Relaxed structures: La2TiO5

A uniaxial stress strained La2TiO5 along [100]. Positive strain is tensile. The atoms and the rest of the lattice relaxed, so that the only stress is the imposed one.

La2TiO5 (Pnma), relaxed in r2SCAN (VASP):
{"group": "Pnma", "cell": {"a": 11.03, "b": 3.925, "c": 11.436}, "sites": [["La", "4c", 0.0963, 0.75, 0.2157], ["La", "4c", 0.1362, 0.75, 0.5609], ["O", "4c", 0.0083, 0.25, 0.602], ["O", "4c", 0.0373, 0.75, 0.8305], ["O", "4c", 0.2195, 0.25, 0.2297], ["O", "4c", 0.2266, 0.75, 0.0343], ["O", "4c", 0.2381, 0.25, 0.8762], ["Ti", "4c", 0.1931, 0.75, 0.8726]]}

La2TiO5 (Pnma), +0.8% uniaxial strain along [100], relaxed in r2SCAN (VASP):
{"group": "Pnma", "cell": {"a": 11.117, "b": 3.92, "c": 11.391}, "sites": [["La", "4c", 0.0956, 0.75, 0.2151], ["La", "4c", 0.1356, 0.75, 0.5615], ["O", "4c", 0.0082, 0.25, 0.6021], ["O", "4c", 0.0399, 0.75, 0.8291], ["O", "4c", 0.2177, 0.25, 0.2291], ["O", "4c", 0.2275, 0.75, 0.0343], ["O", "4c", 0.2398, 0.25, 0.8758], ["Ti", "4c", 0.1946, 0.75, 0.8721]]}

La2TiO5 (Pnma), +0.8% uniaxial strain along [100], relaxed in PBEsol (Quantum ESPRESSO):
{"group": "Pnma", "cell": {"a": 11.05, "b": 3.897, "c": 11.312}, "sites": [["La", "4c", 0.0955, 0.75, 0.2158], ["La", "4c", 0.1356, 0.75, 0.5615], ["O", "4c", 0.0087, 0.25, 0.6015], ["O", "4c", 0.0404, 0.75, 0.8277], ["O", "4c", 0.2171, 0.25, 0.2281], ["O", "4c", 0.2271, 0.75, 0.0347], ["O", "4c", 0.2418, 0.25, 0.8755], ["Ti", "4c", 0.1953, 0.75, 0.8717]]}

La2TiO5 (Pnma), +1.6% uniaxial strain along [100], relaxed in r2SCAN (VASP):
{"group": "Pnma", "cell": {"a": 11.205, "b": 3.914, "c": 11.346}, "sites": [["La", "4c", 0.0951, 0.75, 0.2146], ["La", "4c", 0.135, 0.75, 0.5621], ["O", "4c", 0.0081, 0.25, 0.6022], ["O", "4c", 0.0422, 0.75, 0.8283], ["O", "4c", 0.2162, 0.25, 0.2285], ["O", "4c", 0.2285, 0.75, 0.0344], ["O", "4c", 0.2414, 0.25, 0.8755], ["Ti", "4c", 0.196, 0.75, 0.8717]]}

La2TiO5 (Pnma), +1.6% uniaxial strain along [100], relaxed in PBEsol (Quantum ESPRESSO):
{"group": "Pnma", "cell": {"a": 11.138, "b": 3.891, "c": 11.269}, "sites": [["La", "4c", 0.0949, 0.75, 0.2152], ["La", "4c", 0.1351, 0.75, 0.562], ["O", "4c", 0.0085, 0.25, 0.6016], ["O", "4c", 0.0427, 0.75, 0.8269], ["O", "4c", 0.2157, 0.25, 0.2275], ["O", "4c", 0.2281, 0.75, 0.0347], ["O", "4c", 0.2434, 0.25, 0.8751], ["Ti", "4c", 0.1966, 0.75, 0.8712]]}

La2TiO5 (Pnma), +2.4% uniaxial strain along [100], relaxed in r2SCAN (VASP):
{"group": "Pnma", "cell": {"a": 11.294, "b": 3.909, "c": 11.304}, "sites": [["La", "4c", 0.0947, 0.75, 0.2141], ["La", "4c", 0.1345, 0.75, 0.5626], ["O", "4c", 0.0079, 0.25, 0.6023], ["O", "4c", 0.0444, 0.75, 0.8275], ["O", "4c", 0.2148, 0.25, 0.228], ["O", "4c", 0.2295, 0.75, 0.0345], ["O", "4c", 0.2429, 0.25, 0.8752], ["Ti", "4c", 0.1972, 0.75, 0.8713]]}

La2TiO5 (Pnma), +2.4% uniaxial strain along [100], relaxed in PBEsol (Quantum ESPRESSO):
{"group": "Pnma", "cell": {"a": 11.225, "b": 3.885, "c": 11.225}, "sites": [["La", "4c", 0.0944, 0.75, 0.2147], ["La", "4c", 0.1345, 0.75, 0.5626], ["O", "4c", 0.0083, 0.25, 0.6017], ["O", "4c", 0.045, 0.75, 0.826], ["O", "4c", 0.2142, 0.25, 0.2269], ["O", "4c", 0.2292, 0.75, 0.0348], ["O", "4c", 0.245, 0.25, 0.8748], ["Ti", "4c", 0.1979, 0.75, 0.8708]]}

La2TiO5 (Pnma), +2.4% uniaxial strain along [100], other dimensions held, relaxed in r2SCAN (VASP):
{"group": "Pnma", "cell": {"a": 11.294, "b": 3.925, "c": 11.438}, "sites": [["La", "4c", 0.0956, 0.75, 0.2159], ["La", "4c", 0.1355, 0.75, 0.5611], ["O", "4c", 0.0079, 0.25, 0.6021], ["O", "4c", 0.0434, 0.75, 0.828], ["O", "4c", 0.2163, 0.25, 0.2286], ["O", "4c", 0.2287, 0.75, 0.0331], ["O", "4c", 0.2426, 0.25, 0.8751], ["Ti", "4c", 0.1961, 0.75, 0.8712]]}

La2TiO5 (Pnma), +2.4% uniaxial strain along [100], other dimensions held, relaxed in PBEsol (Quantum ESPRESSO):
{"group": "Pnma", "cell": {"a": 11.225, "b": 3.902, "c": 11.356}, "sites": [["La", "4c", 0.0955, 0.75, 0.2163], ["La", "4c", 0.1354, 0.75, 0.561], ["O", "4c", 0.0083, 0.25, 0.6016], ["O", "4c", 0.0439, 0.75, 0.8266], ["O", "4c", 0.2157, 0.25, 0.2275], ["O", "4c", 0.2285, 0.75, 0.0334], ["O", "4c", 0.2446, 0.25, 0.8747], ["Ti", "4c", 0.1968, 0.75, 0.8707]]}
